Crystal record: GeBi2S2Te2 (Pmm2)

GeBi2S2Te2 was derived from GeSb2S2Te2 (Pmm2; itself made from GeSb2Te4 by substitution) by replacing Sb by Bi.

Method
Structure relaxed by r2SCAN in our DFT code. Relaxed separately: PBEsol (our DFT code) and the machine-learned potential PET-OMat-S.

Computing times, on virtual CPUs of a shared AMD EPYC server
Method | k-points | One run
r2SCAN (our DFT code) | 5×5×3 | 76 s on 2 CPUs
r2SCAN (GPAW) | 5×5×3 | not given
PBEsol (our DFT code) | 5×5×3 | 74 s on 1 CPU
TM (VASP) | 5×5×3 | not given
HSE06 (our DFT code) | 3×3×2 | 75 s on 2 CPUs
PET-OMat-S | n/a | under 1 s on 1 CPU
One run is the wall time to compute the 14-atom cell from scratch, at fixed geometry with those k-points, plus any analysis of its bands, orbitals and charges, which differs between methods.

A machine-learned potential finds that this structure, once disturbed, distorts and gains at least 38 meV per atom. The formation energy's elemental references include the S8 molecule.

Structure
data_GeBi2S2Te2
_symmetry_space_group_name_H-M 'Pmm2'
_symmetry_Int_Tables_number 25
_cell_length_a 5.839
_cell_length_b 6.056
_cell_length_c 12.431
_cell_angle_alpha 90
_cell_angle_beta 90
_cell_angle_gamma 90
loop_
_atom_site_label
_atom_site_fract_x
_atom_site_fract_y
_atom_site_fract_z
S1 0 0 0.786
S2 0.5 0.5 0.7777
S3 0 0.5 0.016
S4 0.5 0.5 0.2707
Ge1 0 0 0.9688
Ge2 0.5 0.5 0.4549
Bi1 0 0 0.4679
Bi2 0 0.5 0.232
Bi3 0.5 0.5 0.9792
Bi4 0.5 0 0.763
Te1 0.5 0 0.0198
Te2 0 0 0.2379
Te3 0.5 0 0.5203
Te4 0 0.5 0.5058

Properties
Formation energy (eV/atom): r2SCAN gives −0.139, PBEsol gives −0.120, PET-OMat-S gives −0.115
Volume per atom (Å³): r2SCAN gives 31.40, PBEsol gives 29.23, PET-OMat-S gives 32.31

It has no band gap in r2SCAN. mBJ in the program VASP has no result, as it failed a test of convergence.

Stability
At 0 K, PET-OMat-S finds it unstable, with imaginary vibration at the zone centre (down to 138i cm⁻¹).